Relaxed structures: PdNi3GeSi

In PdNi3GeSi, one Pd atom in 6 was replaced by Zn, Pt or Au. All runs used one cell of 36 atoms, in which the atoms and the lattice relaxed.

PdNi3GeSi (P3m1), relaxed in r2SCAN (our DFT code):
{"group": "P3m1", "cell": {"a": 3.952, "c": 5.325}, "sites": [["Ge", "1a", 0, 0, 0.2345], ["Ni", "1a", 0, 0, 0.7661], ["Ni", "1b", "1/3", "2/3", 0.222], ["Ni", "1c", "2/3", "1/3", 0.994], ["Pd", "1c", "2/3", "1/3", 0.5037], ["Si", "1b", "1/3", "2/3", 0.7797]]}

PdNi3GeSi (P3m1), relaxed in N12 (VASP):
{"group": "P3m1", "cell": {"a": 3.963, "c": 5.246}, "sites": [["Ge", "1a", 0, 0, 0.2358], ["Ni", "1a", 0, 0, 0.7649], ["Ni", "1b", "1/3", "2/3", 0.2273], ["Ni", "1c", "2/3", "1/3", 0.9964], ["Pd", "1c", "2/3", "1/3", 0.5029], ["Si", "1b", "1/3", "2/3", 0.7727]]}

PdNi3GeSi (P3m1), relaxed in r2SCAN+rVV10 (our DFT code):
{"group": "P3m1", "cell": {"a": 3.948, "c": 5.28}, "sites": [["Ge", "1a", 0, 0, 0.7661], ["Ni", "1a", 0, 0, 0.2351], ["Ni", "1b", "1/3", "2/3", 0.775], ["Ni", "1c", "2/3", "1/3", 0.0052], ["Pd", "1c", "2/3", "1/3", 0.4963], ["Si", "1b", "1/3", "2/3", 0.2222]]}

PdNi3GeSi (P3m1), relaxed in HSE06 (our DFT code):
{"group": "P3m1", "cell": {"a": 3.924, "c": 5.392}, "sites": [["Ge", "1a", 0, 0, 0.7622], ["Ni", "1a", 0, 0, 0.2304], ["Ni", "1b", "1/3", "2/3", 0.7849], ["Ni", "1c", "2/3", "1/3", 0.0063], ["Pd", "1c", "2/3", "1/3", 0.4969], ["Si", "1b", "1/3", "2/3", 0.2194]]}

Zn substituting for Pd in PdNi3GeSi (P3m1), 1 in 6, relaxed in r2SCAN (our DFT code):
{"group": "P31m", "cell": {"a": 6.86, "c": 10.571}, "sites": [["Ge", "3c", 0, 0.3346, 0.3829], ["Ge", "3c", 0, 0.3442, 0.886], ["Ni", "1a", 0, 0, 0.5101], ["Ni", "1a", 0, 0, 0.9976], ["Ni", "2b", "1/3", "2/3", 0.0022], ["Ni", "2b", "1/3", "2/3", 0.5033], ["Ni", "3c", 0, 0.3222, 0.6238], ["Ni", "3c", 0, 0.3323, 0.1169], ["Ni", "3c", 0, 0.6693, 0.3928], ["Ni", "3c", 0, 0.6785, 0.8767], ["Pd", "1a", 0, 0, 0.2484], ["Pd", "2b", "1/3", "2/3", 0.2487], ["Pd", "2b", "1/3", "2/3", 0.7476], ["Si", "3c", 0, 0.6558, 0.6128], ["Si", "3c", 0, 0.6671, 0.1056], ["Zn", "1a", 0, 0, 0.7479]]}

Zn substituting for Pd in PdNi3GeSi (P3m1), 1 in 6, relaxed in PBEsol (our DFT code):
{"group": "P31m", "cell": {"a": 6.867, "c": 10.415}, "sites": [["Ge", "3c", 0, 0.3342, 0.3839], ["Ge", "3c", 0, 0.3446, 0.8856], ["Ni", "1a", 0, 0, 0.5089], ["Ni", "1a", 0, 0, 0.9971], ["Ni", "2b", "1/3", "2/3", 0.0014], ["Ni", "2b", "1/3", "2/3", 0.5026], ["Ni", "3c", 0, 0.3215, 0.6256], ["Ni", "3c", 0, 0.3322, 0.1187], ["Ni", "3c", 0, 0.6689, 0.3863], ["Ni", "3c", 0, 0.6789, 0.8758], ["Pd", "1a", 0, 0, 0.2481], ["Pd", "2b", "1/3", "2/3", 0.2483], ["Pd", "2b", "1/3", "2/3", 0.7477], ["Si", "3c", 0, 0.6553, 0.6125], ["Si", "3c", 0, 0.667, 0.1108], ["Zn", "1a", 0, 0, 0.7484]]}

Zn substituting for Pd in PdNi3GeSi (P3m1), 1 in 6, relaxed in N12 (VASP):
{"group": "P31m", "cell": {"a": 6.875, "c": 10.433}, "sites": [["Ge", "3c", 0, 0.3341, 0.3836], ["Ge", "3c", 0, 0.3477, 0.886], ["Ni", "1a", 0, 0, 0.5075], ["Ni", "1a", 0, 0, 0.9971], ["Ni", "2b", "1/3", "2/3", 0.0011], ["Ni", "2b", "1/3", "2/3", 0.5021], ["Ni", "3c", 0, 0.3204, 0.6251], ["Ni", "3c", 0, 0.3321, 0.1178], ["Ni", "3c", 0, 0.6686, 0.3869], ["Ni", "3c", 0, 0.6822, 0.8756], ["Pd", "1a", 0, 0, 0.2486], ["Pd", "2b", "1/3", "2/3", 0.2486], ["Pd", "2b", "1/3", "2/3", 0.7484], ["Si", "3c", 0, 0.6545, 0.6129], ["Si", "3c", 0, 0.667, 0.1116], ["Zn", "1a", 0, 0, 0.7482]]}

Zn substituting for Pd in PdNi3GeSi (P3m1), 1 in 6, relaxed in r2SCAN+rVV10 (our DFT code):
{"group": "P31m", "cell": {"a": 6.851, "c": 10.483}, "sites": [["Ge", "3c", 0, 0.3345, 0.3837], ["Ge", "3c", 0, 0.3439, 0.8858], ["Ni", "1a", 0, 0, 0.5097], ["Ni", "1a", 0, 0, 0.9971], ["Ni", "2b", "1/3", "2/3", 0.0018], ["Ni", "2b", "1/3", "2/3", 0.503], ["Ni", "3c", 0, 0.3221, 0.6246], ["Ni", "3c", 0, 0.3321, 0.1175], ["Ni", "3c", 0, 0.6692, 0.3902], ["Ni", "3c", 0, 0.6783, 0.8762], ["Pd", "1a", 0, 0, 0.2483], ["Pd", "2b", "1/3", "2/3", 0.2485], ["Pd", "2b", "1/3", "2/3", 0.7476], ["Si", "3c", 0, 0.656, 0.6127], ["Si", "3c", 0, 0.667, 0.1075], ["Zn", "1a", 0, 0, 0.7481]]}

Zn substituting for Pd in PdNi3GeSi (P3m1), 1 in 6, relaxed in HSE06 (our DFT code):
{"group": "P31m", "cell": {"a": 6.826, "c": 10.652}, "sites": [["Ge", "3c", 0, 0.3341, 0.3817], ["Ge", "3c", 0, 0.3492, 0.8854], ["Ni", "1a", 0, 0, 0.5083], ["Ni", "1a", 0, 0, 0.9994], ["Ni", "2b", "1/3", "2/3", 0.0016], ["Ni", "2b", "1/3", "2/3", 0.5037], ["Ni", "3c", 0, 0.3189, 0.6228], ["Ni", "3c", 0, 0.3323, 0.1151], ["Ni", "3c", 0, 0.6688, 0.3944], ["Ni", "3c", 0, 0.6829, 0.8801], ["Pd", "1a", 0, 0, 0.2487], ["Pd", "2b", "1/3", "2/3", 0.2486], ["Pd", "2b", "1/3", "2/3", 0.748], ["Si", "3c", 0, 0.6515, 0.6113], ["Si", "3c", 0, 0.6673, 0.1067], ["Zn", "1a", 0, 0, 0.748]]}

Pt substituting for Pd in PdNi3GeSi (P3m1), 1 in 6, relaxed in r2SCAN (our DFT code):
{"group": "P31m", "cell": {"a": 6.849, "c": 10.643}, "sites": [["Ge", "3c", 0, 0.3331, 0.3789], ["Ge", "3c", 0, 0.3363, 0.8881], ["Ni", "1a", 0, 0, 0.0029], ["Ni", "1a", 0, 0, 0.5017], ["Ni", "2b", "1/3", "2/3", 0.0025], ["Ni", "2b", "1/3", "2/3", 0.5029], ["Ni", "3c", 0, 0.3326, 0.1198], ["Ni", "3c", 0, 0.3345, 0.6129], ["Ni", "3c", 0, 0.666, 0.3961], ["Ni", "3c", 0, 0.6698, 0.8815], ["Pd", "1a", 0, 0, 0.2499], ["Pd", "2b", "1/3", "2/3", 0.2491], ["Pd", "2b", "1/3", "2/3", 0.7468], ["Pt", "1a", 0, 0, 0.7443], ["Si", "3c", 0, 0.666, 0.1054], ["Si", "3c", 0, 0.6676, 0.6168]]}

Pt substituting for Pd in PdNi3GeSi (P3m1), 1 in 6, relaxed in PBEsol (our DFT code):
{"group": "P31m", "cell": {"a": 6.861, "c": 10.47}, "sites": [["Ge", "3c", 0, 0.3332, 0.3816], ["Ge", "3c", 0, 0.3366, 0.8846], ["Ni", "1a", 0, 0, 0.002], ["Ni", "1a", 0, 0, 0.5012], ["Ni", "2b", "1/3", "2/3", 0.0019], ["Ni", "2b", "1/3", "2/3", 0.5022], ["Ni", "3c", 0, 0.3329, 0.1194], ["Ni", "3c", 0, 0.3339, 0.6175], ["Ni", "3c", 0, 0.6663, 0.3865], ["Ni", "3c", 0, 0.6698, 0.8837], ["Pd", "1a", 0, 0, 0.2484], ["Pd", "2b", "1/3", "2/3", 0.2482], ["Pd", "2b", "1/3", "2/3", 0.748], ["Pt", "1a", 0, 0, 0.7463], ["Si", "3c", 0, 0.6662, 0.1127], ["Si", "3c", 0, 0.6668, 0.6144]]}

Pt substituting for Pd in PdNi3GeSi (P3m1), 1 in 6, relaxed in N12 (VASP):
{"group": "P31m", "cell": {"a": 6.87, "c": 10.479}, "sites": [["Ge", "3c", 0, 0.3331, 0.3808], ["Ge", "3c", 0, 0.3361, 0.8839], ["Ni", "1a", 0, 0, 0.0015], ["Ni", "1a", 0, 0, 0.5003], ["Ni", "2b", "1/3", "2/3", 0.0016], ["Ni", "2b", "1/3", "2/3", 0.5018], ["Ni", "3c", 0, 0.3327, 0.1185], ["Ni", "3c", 0, 0.3343, 0.6162], ["Ni", "3c", 0, 0.6661, 0.3879], ["Ni", "3c", 0, 0.6694, 0.8845], ["Pd", "1a", 0, 0, 0.2489], ["Pd", "2b", "1/3", "2/3", 0.2487], ["Pd", "2b", "1/3", "2/3", 0.7484], ["Pt", "1a", 0, 0, 0.7464], ["Si", "3c", 0, 0.6661, 0.1133], ["Si", "3c", 0, 0.6673, 0.6155]]}

Pt substituting for Pd in PdNi3GeSi (P3m1), 1 in 6, relaxed in r2SCAN+rVV10 (our DFT code):
{"group": "P31m", "cell": {"a": 6.842, "c": 10.548}, "sites": [["Ge", "3c", 0, 0.3331, 0.3802], ["Ge", "3c", 0, 0.3363, 0.8866], ["Ni", "1a", 0, 0, 0.0025], ["Ni", "1a", 0, 0, 0.5015], ["Ni", "2b", "1/3", "2/3", 0.0023], ["Ni", "2b", "1/3", "2/3", 0.5026], ["Ni", "3c", 0, 0.3327, 0.1196], ["Ni", "3c", 0, 0.3343, 0.6149], ["Ni", "3c", 0, 0.6661, 0.392], ["Ni", "3c", 0, 0.6696, 0.8827], ["Pd", "1a", 0, 0, 0.2493], ["Pd", "2b", "1/3", "2/3", 0.2487], ["Pd", "2b", "1/3", "2/3", 0.7474], ["Pt", "1a", 0, 0, 0.7454], ["Si", "3c", 0, 0.666, 0.1084], ["Si", "3c", 0, 0.6674, 0.6153]]}

Pt substituting for Pd in PdNi3GeSi (P3m1), 1 in 6, relaxed in HSE06 (our DFT code):
{"group": "P31m", "cell": {"a": 6.799, "c": 10.773}, "sites": [["Ge", "3c", 0, 0.3329, 0.3799], ["Ge", "3c", 0, 0.335, 0.8832], ["Ni", "1a", 0, 0, 0.0034], ["Ni", "1a", 0, 0, 0.5021], ["Ni", "2b", "1/3", "2/3", 0.0024], ["Ni", "2b", "1/3", "2/3", 0.5035], ["Ni", "3c", 0, 0.3329, 0.1159], ["Ni", "3c", 0, 0.3347, 0.6145], ["Ni", "3c", 0, 0.6658, 0.3945], ["Ni", "3c", 0, 0.6687, 0.8894], ["Pd", "1a", 0, 0, 0.2491], ["Pd", "2b", "1/3", "2/3", 0.2484], ["Pd", "2b", "1/3", "2/3", 0.7484], ["Pt", "1a", 0, 0, 0.7462], ["Si", "3c", 0, 0.6661, 0.1086], ["Si", "3c", 0, 0.6682, 0.6119]]}

Au substituting for Pd in PdNi3GeSi (P3m1), 1 in 6, relaxed in r2SCAN (our DFT code):
{"group": "P31m", "cell": {"a": 6.846, "c": 10.747}, "sites": [["Au", "1a", 0, 0, 0.7488], ["Ge", "3c", 0, 0.3325, 0.3825], ["Ge", "3c", 0, 0.3462, 0.8868], ["Ni", "1a", 0, 0, 0.0067], ["Ni", "1a", 0, 0, 0.5011], ["Ni", "2b", "1/3", "2/3", 0.0028], ["Ni", "2b", "1/3", "2/3", 0.5032], ["Ni", "3c", 0, 0.3275, 0.616], ["Ni", "3c", 0, 0.3334, 0.1175], ["Ni", "3c", 0, 0.6659, 0.3854], ["Ni", "3c", 0, 0.6777, 0.8933], ["Pd", "1a", 0, 0, 0.2486], ["Pd", "2b", "1/3", "2/3", 0.2474], ["Pd", "2b", "1/3", "2/3", 0.7483], ["Si", "3c", 0, 0.6581, 0.6029], ["Si", "3c", 0, 0.6671, 0.1127]]}

Au substituting for Pd in PdNi3GeSi (P3m1), 1 in 6, relaxed in PBEsol (our DFT code):
{"group": "P31m", "cell": {"a": 6.861, "c": 10.548}, "sites": [["Au", "1a", 0, 0, 0.7484], ["Ge", "3c", 0, 0.3328, 0.3823], ["Ge", "3c", 0, 0.3452, 0.8872], ["Ni", "1a", 0, 0, 0.0049], ["Ni", "1a", 0, 0, 0.5004], ["Ni", "2b", "1/3", "2/3", 0.0021], ["Ni", "2b", "1/3", "2/3", 0.5025], ["Ni", "3c", 0, 0.3273, 0.6179], ["Ni", "3c", 0, 0.3333, 0.1198], ["Ni", "3c", 0, 0.6662, 0.383], ["Ni", "3c", 0, 0.6765, 0.8874], ["Pd", "1a", 0, 0, 0.2485], ["Pd", "2b", "1/3", "2/3", 0.2478], ["Pd", "2b", "1/3", "2/3", 0.7482], ["Si", "3c", 0, 0.6575, 0.607], ["Si", "3c", 0, 0.6671, 0.1142]]}

Au substituting for Pd in PdNi3GeSi (P3m1), 1 in 6, relaxed in N12 (VASP):
{"group": "P31m", "cell": {"a": 6.868, "c": 10.562}, "sites": [["Au", "1a", 0, 0, 0.7488], ["Ge", "3c", 0, 0.3325, 0.3815], ["Ge", "3c", 0, 0.3462, 0.8874], ["Ni", "1a", 0, 0, 0.0045], ["Ni", "1a", 0, 0, 0.5004], ["Ni", "2b", "1/3", "2/3", 0.0014], ["Ni", "2b", "1/3", "2/3", 0.5021], ["Ni", "3c", 0, 0.3266, 0.6168], ["Ni", "3c", 0, 0.3335, 0.119], ["Ni", "3c", 0, 0.666, 0.3842], ["Ni", "3c", 0, 0.6774, 0.8871], ["Pd", "1a", 0, 0, 0.249], ["Pd", "2b", "1/3", "2/3", 0.2483], ["Pd", "2b", "1/3", "2/3", 0.7485], ["Si", "3c", 0, 0.6566, 0.6082], ["Si", "3c", 0, 0.6673, 0.1145]]}

Au substituting for Pd in PdNi3GeSi (P3m1), 1 in 6, relaxed in r2SCAN+rVV10 (our DFT code):
{"group": "P31m", "cell": {"a": 6.838, "c": 10.651}, "sites": [["Au", "1a", 0, 0, 0.7488], ["Ge", "3c", 0, 0.3327, 0.383], ["Ge", "3c", 0, 0.3457, 0.8868], ["Ni", "1a", 0, 0, 0.0059], ["Ni", "1a", 0, 0, 0.5009], ["Ni", "2b", "1/3", "2/3", 0.0025], ["Ni", "2b", "1/3", "2/3", 0.5028], ["Ni", "3c", 0, 0.3277, 0.6169], ["Ni", "3c", 0, 0.3332, 0.118], ["Ni", "3c", 0, 0.666, 0.3838], ["Ni", "3c", 0, 0.6771, 0.8919], ["Pd", "1a", 0, 0, 0.2484], ["Pd", "2b", "1/3", "2/3", 0.2475], ["Pd", "2b", "1/3", "2/3", 0.7483], ["Si", "3c", 0, 0.6581, 0.6038], ["Si", "3c", 0, 0.667, 0.1137]]}

Au substituting for Pd in PdNi3GeSi (P3m1), 1 in 6, relaxed in HSE06 (our DFT code):
{"group": "P31m", "cell": {"a": 6.814, "c": 10.807}, "sites": [["Au", "1a", 0, 0, 0.7486], ["Ge", "3c", 0, 0.3319, 0.3807], ["Ge", "3c", 0, 0.3471, 0.8866], ["Ni", "1a", 0, 0, 0.0068], ["Ni", "1a", 0, 0, 0.5006], ["Ni", "2b", "1/3", "2/3", 0.0023], ["Ni", "2b", "1/3", "2/3", 0.5033], ["Ni", "3c", 0, 0.3267, 0.6142], ["Ni", "3c", 0, 0.3336, 0.1165], ["Ni", "3c", 0, 0.6652, 0.388], ["Ni", "3c", 0, 0.6787, 0.8952], ["Pd", "1a", 0, 0, 0.2491], ["Pd", "2b", "1/3", "2/3", 0.2479], ["Pd", "2b", "1/3", "2/3", 0.7483], ["Si", "3c", 0, 0.6571, 0.6033], ["Si", "3c", 0, 0.6672, 0.1127]]}
